BaAgBiSe3 (P21/m)

The starting structure is a calculated one from the Alexandria database (agm005025246).

How was it computed?
r2SCAN: meta-GGA DFT (our DFT code), gave the structure
HSE06: hybrid DFT (our DFT code), at the r2SCAN geometry

Computing times, on virtual CPUs of a shared AMD EPYC server
Method | k-points | One run
r2SCAN (our DFT code) | 3×6×3 | 97 s on 1 CPU
MS2 (VASP) | 3×6×3 | not given
mTASK (VASP) | 3×6×3 | not given
r2SCANh (VASP) | 2×4×2 | not given
HSE06 (our DFT code) | 2×4×2 | 74 s on 2 CPUs
One run is the wall time to compute the 12-atom cell from scratch, at fixed geometry with those k-points, plus any analysis of its bands, orbitals and charges, which differs between methods.

Spin-orbit coupling is left out of the properties listed below, though the crystal holds Bi. For the thermal conductivity, force constants were fitted to randomly displaced supercells, with k-meshes of their own, for the phonons' Boltzmann equation with three-phonon, four-phonon and isotope scattering. The crystal is perfect, ordered and at its 0 K volume, and conduction and scattering by electrons are left out. With r2SCAN or PBEsol, half of about 90 measured crystals came within a fifth and nine in ten within a factor of 2, not counting the softest and most anharmonic, for which no value is given. Heat that tunnels between modes is added, by Wigner's formula. A learned potential lacks long-range dipole forces, and is typically 10 to 25% from DFT.

Where are the atoms?
The crystal is monoclinic, P21/m (No. 11), with a = 8.825 Å, b = 4.323 Å, c = 9.528 Å, β = 104.8°. Its sites are Se 2e (0.105, 3/4, 0.377), 2e (0.444, 1/4, 0.659), 2e (0.243, 1/4, 0.020); Ag 2e (0.082, 3/4, 0.085); Ba 2e (0.804, 1/4, 0.251); Bi 2e (0.326, 1/4, 0.345).

What is known of its stability?
At 0 K, r2SCAN finds no imaginary vibration at the zone centre.

What does the calculation predict?
Band gap (eV): r2SCAN gives 1.14, HSE06 gives 1.54
Formation energy (eV/atom): r2SCAN gives −1.031
Volume per atom (Å³): r2SCAN gives 29.28
Mean lattice thermal conductivity at 300 K (W/(m K)): r2SCAN gives 0.805

In r2SCAN the gap is nearly direct; the valence edge is mainly Se p and Ag d; the conduction edge is mainly Bi p. Local-orbital LDA in the program SIESTA disagrees on the band gap, giving 0.67 eV. PBEsol+D3(BJ) in the program GPAW disagrees on the band gap, giving 0.73 eV. r2SCAN+D4 in our DFT code has no result, as its dispersion term jumps near this geometry.